Relaxed structures: PdAu14In

One point defect at a time was put into PdAu14In: Au vacancy (site 2 of 7); Pd-on-Au antisite (site 3 of 7); Au vacancy (site 4 of 7). The perfect cell has 32 atoms. Its lattice was held, and the atoms relaxed.

PdAu14In (Amm2), relaxed in r2SCAN:
{"group": "Amm2", "cell": {"a": 9.61, "b": 5.773, "c": 10.124}, "sites": [["Au", "2b", 0.5, 0, 0.3313], ["Au", "2b", 0.5, 0, 0.8308], ["Au", "4c", 0.2484, 0, 0.163], ["Au", "4c", 0.2506, 0, 0.6641], ["Au", "4d", 0, 0.2488, 0.7462], ["Au", "4e", 0.5, 0.2496, 0.5806], ["Au", "8f", 0.2483, 0.2488, 0.9143], ["In", "2a", 0, 0, 0.4965], ["Pd", "2a", 0, 0, 0.9961]]}

PdAu14In (Amm2), relaxed in PBEsol:
{"group": "Amm2", "cell": {"a": 9.51, "b": 5.714, "c": 10.037}, "sites": [["Au", "2b", 0.5, 0, 0.33], ["Au", "2b", 0.5, 0, 0.8296], ["Au", "4c", 0.2483, 0, 0.1631], ["Au", "4c", 0.2508, 0, 0.6641], ["Au", "4d", 0, 0.2488, 0.7477], ["Au", "4e", 0.5, 0.2497, 0.5795], ["Au", "8f", 0.249, 0.2488, 0.9141], ["In", "2a", 0, 0, 0.4977], ["Pd", "2a", 0, 0, 0.9973]]}

A neutral Au vacancy (site 2 of 7) in PdAu14In (Amm2), 32-atom cell, relaxed in r2SCAN:
{"group": "Pmm2", "cell": {"a": 5.773, "b": 9.61, "c": 10.124}, "sites": [["Au", "1b", 0, 0.5, 0.1692], ["Au", "1d", 0.5, 0.5, 0.1703], ["Au", "1d", 0.5, 0.5, 0.6703], ["Au", "2e", 0.2486, 0, 0.253], ["Au", "2e", 0.2504, 0, 0.7514], ["Au", "2f", 0.2459, 0.5, 0.4283], ["Au", "2f", 0.2469, 0.5, 0.9135], ["Au", "2g", 0, 0.2523, 0.8342], ["Au", "2g", 0, 0.2529, 0.3376], ["Au", "2h", 0.5, 0.25, 0.338], ["Au", "2h", 0.5, 0.2517, 0.8342], ["Au", "4i", 0.2483, 0.2533, 0.5872], ["Au", "4i", 0.2487, 0.2494, 0.0851], ["In", "1a", 0, 0, 0.503], ["In", "1c", 0.5, 0, 0.002], ["Pd", "1a", 0, 0, 0.0038], ["Pd", "1c", 0.5, 0, 0.5011]]}

A neutral Au vacancy (site 2 of 7) in PdAu14In (Amm2), 32-atom cell, relaxed in PBEsol:
{"group": "Pmm2", "cell": {"a": 5.714, "b": 9.51, "c": 10.037}, "sites": [["Au", "1b", 0, 0.5, 0.1704], ["Au", "1d", 0.5, 0.5, 0.1712], ["Au", "1d", 0.5, 0.5, 0.6709], ["Au", "2e", 0.2488, 0, 0.2516], ["Au", "2e", 0.2503, 0, 0.7504], ["Au", "2f", 0.2465, 0.5, 0.4279], ["Au", "2f", 0.2474, 0.5, 0.9152], ["Au", "2g", 0, 0.2521, 0.8345], ["Au", "2g", 0, 0.2524, 0.3375], ["Au", "2h", 0.5, 0.2497, 0.3381], ["Au", "2h", 0.5, 0.2516, 0.8343], ["Au", "4i", 0.2486, 0.25, 0.0853], ["Au", "4i", 0.2487, 0.2537, 0.5875], ["In", "1a", 0, 0, 0.5022], ["In", "1c", 0.5, 0, 0.001], ["Pd", "1a", 0, 0, 0.0028], ["Pd", "1c", 0.5, 0, 0.5006]]}

A neutral Pd-on-Au antisite (site 3 of 7) in PdAu14In (Amm2), 32-atom cell, relaxed in r2SCAN:
32
Lattice="0 -5.7732 0 9.6101 0 0 0 0 10.1236" pbc="T T T"
In 0.004 -2.887 0.029
Pd 9.6 0 0.032
Au 2.378 -4.349 0.83
Au 2.378 -1.424 0.83
Au 7.212 -4.335 0.868
Au 7.212 -1.438 0.868
Au 4.79 -2.887 1.712
Au 4.793 0 1.72
Au 0 -4.336 2.561
Au 0 -1.437 2.561
Au 2.385 -2.887 3.407
Au 7.223 -2.887 3.416
Au 2.406 0 3.393
Au 7.198 0 3.402
Au 4.802 -4.332 4.258
Au 4.802 -1.441 4.258
Pd 0.008 -2.887 5.1
In 0.009 0 5.099
Au 2.393 -4.33 5.947
Au 7.232 -4.324 5.936
Au 2.393 -1.443 5.947
Au 7.232 -1.449 5.936
Au 4.813 -2.887 6.777
Au 4.795 0 6.793
Au 0.027 -4.335 7.642
Au 0.027 -1.438 7.642
Au 2.413 -2.887 8.457
Au 7.209 -2.887 8.463
Pd 2.405 0 8.454
Au 7.223 0 8.476
Au 4.786 -4.335 9.307
Au 4.786 -1.439 9.307

A neutral Pd-on-Au antisite (site 3 of 7) in PdAu14In (Amm2), 32-atom cell, relaxed in PBEsol:
32
Lattice="0 -5.7141 0 9.5102 0 0 0 0 10.0373" pbc="T T T"
In 0.003 -2.857 0.017
Pd 9.504 0 0.018
Au 2.361 -4.303 0.829
Au 2.361 -1.411 0.829
Au 7.132 -4.292 0.863
Au 7.132 -1.422 0.863
Au 4.742 -2.857 1.71
Au 4.745 0 1.715
Au 0 -4.292 2.524
Au 0 -1.423 2.524
Au 2.36 -2.857 3.378
Au 7.148 -2.857 3.386
Au 2.383 0 3.365
Au 7.123 0 3.373
Au 4.753 -4.288 4.231
Au 4.753 -1.426 4.231
Pd 0.006 -2.857 5.044
In 0.008 0 5.043
Au 2.373 -4.285 5.898
Au 7.149 -4.279 5.887
Au 2.373 -1.429 5.898
Au 7.149 -1.435 5.887
Au 4.76 -2.857 6.731
Au 4.746 0 6.746
Au 0.024 -4.29 7.56
Au 0.024 -1.424 7.56
Au 2.388 -2.857 8.386
Au 7.131 -2.857 8.391
Pd 2.377 0 8.386
Au 7.149 0 8.404
Au 4.738 -4.29 9.238
Au 4.738 -1.424 9.238

A neutral Au vacancy (site 4 of 7) in PdAu14In (Amm2), 32-atom cell, relaxed in r2SCAN:
31
Lattice="0 -5.7732 0 9.6101 0 0 0 0 10.1236" pbc="T T T"
In 0.012 -2.887 0.031
Pd -0.001 0 0.031
Au 2.382 -4.358 0.942
Au 7.211 -4.335 0.869
Au 2.382 -1.415 0.942
Au 7.211 -1.438 0.869
Au 4.788 -2.887 1.746
Au 4.745 0 1.767
Au 0.039 -4.351 2.561
Au 0.039 -1.422 2.561
Au 2.379 -2.887 3.414
Au 7.222 -2.887 3.414
Au 7.192 0 3.396
Au 4.75 -4.347 4.248
Au 4.75 -1.426 4.248
In 0.092 0 5.02
Pd 0.003 -2.887 5.066
Au 2.393 -4.339 5.876
Au 7.244 -4.331 5.924
Au 2.393 -1.435 5.876
Au 7.244 -1.442 5.924
Au 4.798 -2.887 6.774
Au 4.801 0 6.768
Au 0.021 -4.324 7.607
Au 0.021 -1.449 7.607
Au 2.411 -2.887 8.471
Au 7.195 -2.887 8.455
Au 2.389 0 8.49
Au 7.227 0 8.468
Au 4.789 -4.33 9.331
Au 4.789 -1.443 9.331

A neutral Au vacancy (site 4 of 7) in PdAu14In (Amm2), 32-atom cell, relaxed in PBEsol:
31
Lattice="0 -5.7141 0 9.5102 0 0 0 0 10.0373" pbc="T T T"
In 0.011 -2.857 0.018
Pd 9.508 0 0.021
Au 2.362 -4.311 0.927
Au 7.13 -4.292 0.865
Au 2.362 -1.403 0.927
Au 7.13 -1.422 0.865
Au 4.74 -2.857 1.739
Au 4.697 0 1.76
Au 0.033 -4.302 2.526
Au 0.033 -1.412 2.526
Au 2.354 -2.857 3.386
Au 7.146 -2.857 3.384
Au 7.118 0 3.369
Au 4.707 -4.299 4.221
Au 4.707 -1.415 4.221
Pd 0 -2.857 5.016
In 0.096 0 4.966
Au 2.376 -4.29 5.838
Au 2.376 -1.424 5.838
Au 7.16 -4.286 5.874
Au 7.16 -1.428 5.874
Au 4.75 -2.857 6.728
Au 4.754 0 6.723
Au 0.017 -4.28 7.528
Au 0.017 -1.434 7.528
Au 2.386 -2.857 8.398
Au 7.121 -2.857 8.384
Au 2.362 0 8.415
Au 7.151 0 8.397
Au 4.741 -4.286 9.261
Au 4.741 -1.428 9.261
